CaAs2S3O (Cm)

This crystal was modelled from CaBi2O4 (C2/m) by replacing 75% of the O by S in an ordered pattern, then replacing Bi by As.

PBEsol: plane-wave DFT (our DFT code), gave the structure
HSE06: hybrid DFT (VASP), at the PBEsol geometry
SevenNet-l3i5: machine-learned potential, relaxed for itself

Computing times, on virtual CPUs of a shared AMD EPYC server
Method | k-points | One run
PBEsol (our DFT code) | 7×7×4 | 41 s on 1 CPU
DD-RSH-CAM (our DFT code) | 4×4×2 | 80 s on 1 CPU
HSE06 (VASP) | 4×4×2 | not given
SevenNet-l3i5 | n/a | under 1 s on 1 CPU
One run is the wall time to compute the 7-atom cell from scratch, at fixed geometry with those k-points, plus any analysis of its bands, orbitals and charges, which differs between methods. One run of DD-RSH-CAM (our DFT code) leaves out the run for its permittivity.

An atom moved by 1.4 Å as the cell relaxed, so its bonds may not be those that it was built with. The cell's proportions changed by 62% as it relaxed. The formation energy's elemental references include the S8 molecule.

data_CaAs2S3O
_symmetry_space_group_name_H-M 'Cm'
_symmetry_Int_Tables_number 8
_cell_length_a 11.548
_cell_length_b 3.639
_cell_length_c 8.589
_cell_angle_alpha 90
_cell_angle_beta 120.59
_cell_angle_gamma 90
loop_
_atom_site_label
_atom_site_fract_x
_atom_site_fract_y
_atom_site_fract_z
S1 0.1818 0 0.346
O1 0.8246 0 0.6888
S2 0.365 0 0.0261
S3 0.5666 0 0.748
Ca1 0.0173 0 0.9649
As1 0.2101 0 0.7364
As2 0.8346 0 0.4898

At 0 K, PBEsol finds it unstable, with imaginary vibration at the zone centre (down to 78i cm⁻¹).

Band gap (eV): PBEsol gives 1.20, HSE06 gives 1.96
Formation energy (eV/atom): PBEsol gives −0.890, SevenNet-l3i5 gives −0.869
Volume per atom (Å³): PBEsol gives 22.20, SevenNet-l3i5 gives 22.82
Harmonic-mean electron mass (m_e): PBEsol gives 0.439
Harmonic-mean hole mass (m_e): PBEsol gives 1.24

In PBEsol the gap is indirect; the valence edge is mainly S p; the conduction edge is mainly As p and S p. r2SCAN in our DFT code has no result, as it relaxes the crystal to another structure. The hybrid HSE06 in our DFT code has no result, as it relaxes the crystal to another structure.